La8Pt2Se2Te3S (C2/m)

La8Pt2Se2Te3S was modelled from La4PtSeS2 (P2/m) by rearranging the S and Se atoms into a pattern of space group Imma, then replacing 75% of the S by Te in an ordered pattern.

The geometry is from r2SCAN (our DFT code, 500 eV cutoff) under symmetry constraints. Single-point runs followed with the hybrid HSE06 (our DFT code). Values from PBEsol (our DFT code) follow a separate relaxation.

Computing times, on virtual CPUs of a shared AMD EPYC server
Method | k-points | One run
r2SCAN (our DFT code) | 5×5×5 | 2.4 min on 2 CPUs
r2SCAN (VASP) | 5×5×5 | not given
PBEsol (our DFT code) | 5×5×5 | 87 s on 2 CPUs
HSE06 (our DFT code) | 5×5×5 | 94 s on 16 CPUs
One run is the wall time to compute the 16-atom cell from scratch, at fixed geometry with those k-points, plus any analysis of its bands, orbitals and charges, which differs between methods.

The formation energy's elemental references include the S8 molecule. HSE06 tends to make a metal's bands too wide and its moments too large, so a GGA is often nearer to measurement. The density of states is a broadened average over interpolated bands, and can be 20% or more from the value at the Fermi level itself.

The crystal is monoclinic (C2/m). Its primitive cell in extended XYZ format, in Å:
16
Lattice="0.0009 -8.6484 0.0012 7.7506 -4.325 0.0309 -2.6086 4.3234 7.2976" pbc="T T T"
Te 3.876 -6.487 0.016
Te 2.571 -0.001 3.664
Te -1.304 2.162 3.649
Se 3.875 -2.163 0.015
Se -1.304 -2.163 3.649
S 2.571 -4.325 3.665
La -0.096 -0.001 5.535
La 0.081 -4.325 5.413
La 5.239 -8.649 1.794
La 5.062 -4.325 1.917
La 1.172 -6.428 1.671
La 1.147 -2.192 1.634
La 3.996 -6.458 5.696
La 3.971 -2.222 5.659
Pt 0 0 0
Pt 0 -4.324 0.001

Property | r2SCAN | HSE06 | PBEsol
Formation energy (eV/atom) | −1.809 | n/a | −1.567
Volume per atom (Å³) | 30.62 | n/a | 29.12
Density of states within 0.4 eV of E_F (states/eV per atom) | 0.70 | 0.54 | 0.70

It has no band gap in r2SCAN. It has none in HSE06 either.

At 0 K, the machine-learned potential PET-MAD-S 1.6 finds no imaginary vibration at the zone centre. Its r2SCAN energy of mixing from La4PtSeS2 and La4PtSeTe2 in the Imma structure is +42 meV/atom.